Relaxed structures: FeSeO3F

In FeSeO3F, one O atom in 24 (site 1 of 3) was replaced by N or S. All runs used one cell of 48 atoms, in which the atoms and the lattice relaxed.

FeSeO3F (P21/c), spin-polarized, not the ground state, relaxed in r2SCAN:
{"group": "P2_1/c", "cell": {"a": 5.019, "b": 5.148, "c": 12.418, "beta": 105.71}, "sites": [["F", "4e", 0.2392, 0.066, 0.0082], ["Fe", "4e", 0.1187, 0.7454, 0.5732], ["O", "4e", 0.0894, 0.5775, 0.7095], ["O", "4e", 0.1135, 0.5621, 0.9236], ["O", "4e", 0.4793, 0.6217, 0.1515], ["Se", "4e", 0.3166, 0.6473, 0.835]]}

FeSeO3F (P21/c), spin-polarized, not the ground state, relaxed in PBEsol:
{"group": "P2_1/c", "cell": {"a": 4.986, "b": 5.126, "c": 12.424, "beta": 105.88}, "sites": [["F", "4e", 0.244, 0.0675, 0.0121], ["Fe", "4e", 0.1175, 0.747, 0.574], ["O", "4e", 0.0782, 0.5804, 0.7084], ["O", "4e", 0.1236, 0.5605, 0.9262], ["O", "4e", 0.4717, 0.614, 0.1573], ["Se", "4e", 0.3159, 0.6546, 0.8335]]}

FeSeO3F (P21/c), spin-polarized, not the ground state, relaxed in HSE06:
{"group": "P2_1/c", "cell": {"a": 5.046, "b": 5.197, "c": 12.36, "beta": 105.61}, "sites": [["F", "4e", 0.2349, 0.063, 0.0076], ["Fe", "4e", 0.1184, 0.746, 0.573], ["O", "4e", 0.0963, 0.5773, 0.7104], ["O", "4e", 0.1155, 0.5577, 0.9237], ["O", "4e", 0.478, 0.6208, 0.1507], ["Se", "4e", 0.3189, 0.6423, 0.8359]]}

N substituting for O (site 1 of 3) in FeSeO3F (P21/c), 1 in 24, spin-polarized, not the ground state, relaxed in r2SCAN:
48
Lattice="-5.0274 5.1509 0.0125 -4.9984 -5.1229 -0.0234 1.6802 0.0365 11.9213" pbc="T T T"
F -8.843 0.381 0.082
F -3.839 0.374 0.098
O -5.826 -2.864 0.89
Fe -4.653 -1.232 0.885
O -5.842 2.274 0.905
Fe -4.663 3.899 0.867
O -3.104 -1.926 1.814
O -3.129 3.198 1.8
Se -7.155 1.838 1.973
Se -2.145 1.817 1.969
O -5.267 -0.394 2.525
O -0.236 -0.386 2.483
O -6.415 -2.938 3.436
O -6.416 2.182 3.468
Se -4.533 -0.752 4.021
Se -4.56 4.389 3.999
O -8.565 0.638 4.153
O -3.568 0.642 4.156
O -0.853 -0.31 5.036
O -5.84 -0.312 5.106
Fe -7.019 1.314 5.096
Fe -2.016 1.342 5.093
F -2.838 2.958 5.819
F -2.831 -2.238 5.856
F -5.51 -2.901 6.047
F -5.505 2.27 6.058
Fe -1.32 -1.285 6.815
O -2.534 0.327 6.849
Fe -6.347 -1.292 6.88
O -7.487 0.351 6.886
O -4.794 -0.646 7.802
O 0.212 -0.582 7.763
Se -3.791 -4.333 7.907
Se -3.834 0.776 7.911
N -1.941 3.032 8.353
O -1.922 -2.128 8.452
O -8.112 0.457 9.423
O -3.087 0.463 9.407
Se -1.183 -1.759 9.939
Se -6.173 -1.716 9.911
O -5.216 -3.126 10.091
O -5.236 2.003 10.109
Fe -3.672 -3.807 11.031
O -2.494 -2.181 11.009
Fe -3.684 1.331 11.042
O -2.52 2.967 10.972
F -4.494 -0.271 11.833
F 0.506 -0.291 11.827

N substituting for O (site 1 of 3) in FeSeO3F (P21/c), 1 in 24, spin-polarized, not the ground state, relaxed in PBEsol:
48
Lattice="-5.0008 5.13 0.0224 -4.9659 -5.0964 -0.0135 1.6467 0.0355 11.9067" pbc="T T T"
F -8.781 0.396 0.144
F -3.806 0.388 0.16
O -5.832 -2.842 0.872
Fe -4.638 -1.23 0.902
O -5.855 2.278 0.885
Fe -4.642 3.873 0.877
O -3.148 -1.951 1.892
O -3.173 3.14 1.872
Se -7.124 1.798 2
Se -2.139 1.766 1.988
O -5.294 -0.412 2.53
O -0.29 -0.402 2.467
O -6.332 -2.945 3.458
O -6.337 2.163 3.488
Se -4.518 -0.793 4.017
Se -4.54 4.334 3.984
O -8.465 0.606 4.094
O -3.503 0.589 4.107
O -0.811 -0.3 5.066
Fe -6.983 1.31 5.093
Fe -2.006 1.326 5.088
O -5.789 -0.302 5.155
F -2.84 -2.219 5.815
F -2.847 2.951 5.77
F -5.48 -2.88 6.103
F -5.477 2.253 6.113
Fe -1.333 -1.269 6.824
O -2.559 0.325 6.821
Fe -6.327 -1.258 6.878
O -7.493 0.339 6.86
O 0.144 -0.552 7.83
Se -3.78 -4.283 7.929
O -4.833 -0.576 7.864
Se -3.818 0.832 7.928
N -1.973 3.04 8.315
O -1.981 -2.102 8.439
O -8.022 0.475 9.442
O -3.039 0.478 9.418
Se -6.156 -1.673 9.874
Se -1.192 -1.714 9.918
O -5.153 -3.082 10.021
O -5.177 2.031 10.042
Fe -3.668 -3.779 11.017
O -2.46 -2.177 11.037
Fe -3.678 1.336 11.029
O -2.494 2.949 10.989
F -4.503 -0.277 11.791
F 0.468 -0.302 11.769

S substituting for O (site 1 of 3) in FeSeO3F (P21/c), 1 in 24, spin-polarized, not the ground state, relaxed in r2SCAN:
48
Lattice="-4.9952 5.2146 -0.0151 -5.0287 -5.2466 0.0322 1.647 -0.049 12.0463" pbc="T T T"
F -8.838 0.278 0.134
F -3.829 0.253 0.085
O -5.86 -2.944 0.913
Fe -4.67 -1.325 0.887
Fe -4.658 3.925 0.931
O -5.824 2.266 0.953
O -3.133 -2.009 1.831
O -3.089 3.285 1.9
Se -7.144 1.825 2.003
Se -2.137 1.873 1.971
O -5.258 -0.432 2.514
O -0.259 -0.403 2.552
O -6.403 -3.094 3.496
O -6.445 2.195 3.509
Se -4.526 -0.753 4.013
Se -4.526 4.474 4.043
O -3.549 0.633 4.142
O -8.582 0.617 4.217
O -5.832 -0.289 5.083
O -0.862 -0.318 5.114
Fe -2.018 1.31 5.102
Fe -7.035 1.347 5.152
F -2.839 2.959 5.758
F -2.847 -2.274 5.942
F -5.533 -3.002 6.055
F -5.501 2.296 6.115
Fe -6.329 -1.336 6.773
Fe -1.321 -1.318 6.918
O -2.592 0.232 6.94
O -7.503 0.341 6.905
O 0.179 -0.49 7.816
O -4.811 -0.897 7.862
Se -3.804 -4.401 8.008
Se -3.918 0.551 8.041
S -2.395 2.909 8.488
O -1.853 -2.237 8.559
O -8.077 0.433 9.494
O -3.221 0.203 9.565
Se -1.206 -1.908 10.096
O -5.241 -3.388 10.268
Se -6.203 -1.99 10.26
O -5.208 1.933 10.278
O -2.532 -2.375 11.14
Fe -3.663 -4.045 11.199
Fe -3.699 1.174 11.206
O -2.434 2.774 11.344
F 0.526 -0.411 11.934
F -4.544 -0.39 12.013
